Computed properties of Pb3Cd3S2Te4 (P4mm)

The starting structure is that of PbCdTe2 (P4/mmm), with 1/3 of the Te replaced by S in one ordered arrangement.

How was it computed?
Structure relaxed by r2SCAN in the program VASP. Relaxed separately: PBEsol (VASP) and the machine-learned potential PET-OMat-S.

Computing times, on virtual CPUs of a shared Intel Xeon server
Method | k-points | One run
r2SCAN (VASP) | 7×7×2 | 4.7 min on 4 CPUs
PBEsol (VASP) | 7×7×2 | 4.3 min on 1 CPU
HSE06 (VASP) | 4×4×1 | 6.4 min on 12 CPUs
HSEsol (VASP) | 4×4×1 | 7 min on 12 CPUs
PET-OMat-S | n/a | under 1 s on 1 CPU
One run is the wall time to compute the 12-atom cell from scratch, at fixed geometry with those k-points, plus any analysis of its bands, orbitals and charges, which differs between methods.

A machine-learned potential finds that this structure, once disturbed, distorts and gains at least 46 meV per atom. The formation energy's elemental references include the S8 molecule. Optical values are for the mean permittivity over polarisations, from direct transitions, broadened by 0.1 eV or more, and lack excitons, local fields and phonons. They have a k-mesh of their own (10×10×4), which can leave them a few per cent off. Free electrons have Gaussian fillings of 0.2 eV here, and an assumed damping of 0.1 eV. In tests on known metals, the reflectance of orange or red light was typically 5 points off, but up to 30 in coloured ones such as copper and gold. In tests on known crystals, the index and extinction at 193 nm were typically 0.1 off, and at times 0.6. The density of states is a broadened average over interpolated bands, and can be 20% or more from the value at the Fermi level itself.

Where are the atoms?
Tetragonal, P4mm (No. 99), with a = 4.366 Å, c = 18.512 Å
S 1a (0, 0, 0.8208), 1b (1/2, 1/2, 0.6738)
Cd 1a (0, 0, 0.9736), 1a (0, 0, 0.3222), 1a (0, 0, 0.6782)
Te 1a (0, 0, 0.1623), 1b (1/2, 1/2, 0.9958), 1a (0, 0, 0.5233), 1b (1/2, 1/2, 0.3441)
Pb 1b (1/2, 1/2, 0.1678), 1b (1/2, 1/2, 0.5193), 1b (1/2, 1/2, 0.8188)

What is known of its stability?
At 0 K, PET-OMat-S finds it unstable, with imaginary vibration at the zone centre (down to 97i cm⁻¹).

What does the calculation predict?
Property | r2SCAN | PBEsol | PET-OMat-S
Formation energy (eV/atom) | −0.452 | −0.313 | −0.341
Volume per atom (Å³) | 29.41 | 28.13 | 30.30
Reflectance at 589 nm (%) | 49.7 | 57.5 | n/a
Refractive index at 589 nm | 4.71 | 4.49 | n/a
Extinction coefficient at 193 nm | 1.61 | 1.75 | n/a
Density of states within 0.4 eV of E_F (states/eV per atom) | 0.19 | 0.24 | n/a

It has no band gap in r2SCAN, and the states at the Fermi level are mainly Te p and Pb s. LAK in the program VASP has no result, as its relaxation didn't settle in 14 steps.